Relaxed structures: CaPtIn5

In CaPtIn5, every Pt atom was replaced by Cu, Pd or Ag. Each began in the structure of CaPtIn5, and the atoms and the lattice relaxed within its symmetry.

CaPtIn5 (P4/mmm), relaxed in PBEsol (our DFT code):
{"group": "P4/mmm", "cell": {"a": 4.681, "c": 7.402}, "sites": [["Ca", "1a", 0, 0, 0], ["In", "1c", 0.5, 0.5, 0], ["In", "4i", 0, 0.5, 0.2963], ["Pt", "1b", 0, 0, 0.5]]}

CaPtIn5 (P4/mmm), relaxed in LDA (VASP):
{"group": "P4/mmm", "cell": {"a": 4.634, "c": 7.295}, "sites": [["Ca", "1a", 0, 0, 0], ["In", "1c", 0.5, 0.5, 0], ["In", "4i", 0, 0.5, 0.2947], ["Pt", "1b", 0, 0, 0.5]]}

CaPtIn5 (P4/mmm), relaxed in optPBE-vdW (VASP):
{"group": "P4/mmm", "cell": {"a": 4.793, "c": 7.598}, "sites": [["Ca", "1a", 0, 0, 0], ["In", "1c", 0.5, 0.5, 0], ["In", "4i", 0, 0.5, 0.297], ["Pt", "1b", 0, 0, 0.5]]}

CaPtIn5 (P4/mmm), relaxed in r2SCAN+SOC (our DFT code):
{"group": "P4/mmm", "cell": {"a": 4.709, "c": 7.477}, "sites": [["Ca", "1a", 0, 0, 0], ["In", "1c", 0.5, 0.5, 0], ["In", "4i", 0, 0.5, 0.2979], ["Pt", "1b", 0, 0, 0.5]]}

CaCuIn5 (P4/mmm), relaxed in PBEsol (our DFT code):
{"group": "P4/mmm", "cell": {"a": 4.626, "c": 7.517}, "sites": [["Ca", "1a", 0, 0, 0], ["Cu", "1b", 0, 0, 0.5], ["In", "1c", 0.5, 0.5, 0], ["In", "4i", 0, 0.5, 0.301]]}

CaCuIn5 (P4/mmm), relaxed in optPBE-vdW (VASP):
{"group": "P4/mmm", "cell": {"a": 4.757, "c": 7.715}, "sites": [["Ca", "1a", 0, 0, 0], ["Cu", "1b", 0, 0, 0.5], ["In", "1c", 0.5, 0.5, 0], ["In", "4i", 0, 0.5, 0.3009]]}

CaCuIn5 (P4/mmm), relaxed in r2SCAN+SOC (our DFT code):
{"group": "P4/mmm", "cell": {"a": 4.669, "c": 7.569}, "sites": [["Ca", "1a", 0, 0, 0], ["Cu", "1b", 0, 0, 0.5], ["In", "1c", 0.5, 0.5, 0], ["In", "4i", 0, 0.5, 0.3017]]}

CaPdIn5 (P4/mmm), relaxed in PBEsol (our DFT code):
{"group": "P4/mmm", "cell": {"a": 4.679, "c": 7.401}, "sites": [["Ca", "1a", 0, 0, 0], ["In", "1c", 0.5, 0.5, 0], ["In", "4i", 0, 0.5, 0.2969], ["Pd", "1b", 0, 0, 0.5]]}

CaPdIn5 (P4/mmm), relaxed in optPBE-vdW (VASP):
{"group": "P4/mmm", "cell": {"a": 4.797, "c": 7.6}, "sites": [["Ca", "1a", 0, 0, 0], ["In", "1c", 0.5, 0.5, 0], ["In", "4i", 0, 0.5, 0.2975], ["Pd", "1b", 0, 0, 0.5]]}

CaPdIn5 (P4/mmm), relaxed in r2SCAN+SOC (our DFT code):
{"group": "P4/mmm", "cell": {"a": 4.72, "c": 7.456}, "sites": [["Ca", "1a", 0, 0, 0], ["In", "1c", 0.5, 0.5, 0], ["In", "4i", 0, 0.5, 0.2978], ["Pd", "1b", 0, 0, 0.5]]}

CaAgIn5 (P4/mmm), relaxed in PBEsol (our DFT code):
{"group": "P4/mmm", "cell": {"a": 4.769, "c": 7.496}, "sites": [["Ag", "1b", 0, 0, 0.5], ["Ca", "1a", 0, 0, 0], ["In", "1c", 0.5, 0.5, 0], ["In", "4i", 0, 0.5, 0.2909]]}

CaAgIn5 (P4/mmm), relaxed in LDA (VASP):
{"group": "P4/mmm", "cell": {"a": 4.707, "c": 7.371}, "sites": [["Ag", "1b", 0, 0, 0.5], ["Ca", "1a", 0, 0, 0], ["In", "1c", 0.5, 0.5, 0], ["In", "4i", 0, 0.5, 0.2897]]}

CaAgIn5 (P4/mmm), relaxed in optPBE-vdW (VASP):
{"group": "P4/mmm", "cell": {"a": 4.9, "c": 7.717}, "sites": [["Ag", "1b", 0, 0, 0.5], ["Ca", "1a", 0, 0, 0], ["In", "1c", 0.5, 0.5, 0], ["In", "4i", 0, 0.5, 0.2905]]}

CaAgIn5 (P4/mmm), relaxed in r2SCAN+SOC (our DFT code):
{"group": "P4/mmm", "cell": {"a": 4.821, "c": 7.536}, "sites": [["Ag", "1b", 0, 0, 0.5], ["Ca", "1a", 0, 0, 0], ["In", "1c", 0.5, 0.5, 0], ["In", "4i", 0, 0.5, 0.2916]]}
